Relaxed structures: MgPd2Cu

The outermost plane of Cu on both faces of a (110) film of MgPd2Cu was replaced by Al, Mn or Au. The film has 20 atoms in its cell. They relaxed, at the in-plane lattice that an earlier step gave it.

A (110) film of MgPd2Cu, about 11 Å thick, relaxed in PBEsol:
20
Lattice="4.2949 0 0 0 6.0739 0 0 0 21.5848" pbc="T T F"
Mg 2.147 3.037 6.334
Cu 2.147 0 6.529
Pd 0 1.453 6.612
Pd 0 4.621 6.612
Pd 2.147 1.543 8.613
Cu 0 3.037 8.626
Pd 2.147 4.531 8.613
Mg 0 0 8.722
Cu 2.147 0 10.792
Pd 0 1.55 10.792
Mg 2.147 3.037 10.792
Pd 0 4.524 10.792
Mg 0 0 12.863
Pd 2.147 1.543 12.971
Cu 0 3.037 12.959
Pd 2.147 4.531 12.971
Pd 0 1.453 14.973
Pd 0 4.621 14.973
Cu 2.147 0 15.056
Mg 2.147 3.037 15.251

A (110) film of MgPd2Cu, about 11 Å thick, with Al for the outermost Cu, relaxed in PBEsol:
20
Lattice="4.2949 0 0 0 6.0739 0 0 0 21.9179" pbc="T T F"
Mg 2.147 3.037 6.418
Al 2.147 0 6.647
Pd 0 1.416 6.751
Pd 0 4.658 6.751
Pd 2.147 1.546 8.744
Pd 2.147 4.528 8.744
Cu 0 3.037 8.768
Mg 0 0 8.938
Cu 2.147 0 10.959
Pd 0 1.576 10.959
Mg 2.147 3.037 10.959
Pd 0 4.498 10.959
Mg 0 0 12.98
Pd 2.147 1.546 13.174
Cu 0 3.037 13.15
Pd 2.147 4.528 13.174
Pd 0 1.416 15.167
Pd 0 4.658 15.167
Al 2.147 0 15.271
Mg 2.147 3.037 15.5

A (110) film of MgPd2Cu, about 11 Å thick, with Mn for the outermost Cu, spin-polarized, relaxed in PBEsol:
20
Lattice="4.2949 0 0 0 6.0739 0 0 0 21.9179" pbc="T T F"
Mg 2.147 3.037 6.389
Mn 2.147 0 6.578
Pd 0 1.489 6.766
Pd 0 4.585 6.766
Pd 2.147 1.544 8.744
Pd 2.147 4.529 8.744
Cu 0 3.037 8.812
Mg 0 0 8.891
Cu 2.147 0 10.959
Pd 0 1.547 10.959
Mg 2.147 3.037 10.959
Pd 0 4.526 10.959
Mg 0 0 13.027
Cu 0 3.037 13.106
Pd 2.147 1.544 13.174
Pd 2.147 4.529 13.174
Pd 0 1.489 15.152
Pd 0 4.585 15.152
Mn 2.147 0 15.34
Mg 2.147 3.037 15.529

A (110) film of MgPd2Cu, about 11 Å thick, with Au for the outermost Cu, relaxed in PBEsol:
20
Lattice="4.2949 0 0 0 6.0739 0 0 0 21.9179" pbc="T T F"
Mg 2.147 3.037 6.406
Au 2.147 0 6.464
Pd 0 1.578 6.782
Pd 0 4.496 6.782
Mg 0 0 8.829
Pd 2.147 1.56 8.791
Pd 2.147 4.514 8.791
Cu 0 3.037 8.857
Cu 2.147 0 10.959
Pd 0 1.51 10.959
Mg 2.147 3.037 10.959
Pd 0 4.564 10.959
Mg 0 0 13.089
Pd 2.147 1.56 13.127
Cu 0 3.037 13.061
Pd 2.147 4.514 13.127
Pd 0 1.578 15.136
Pd 0 4.496 15.136
Au 2.147 0 15.454
Mg 2.147 3.037 15.512
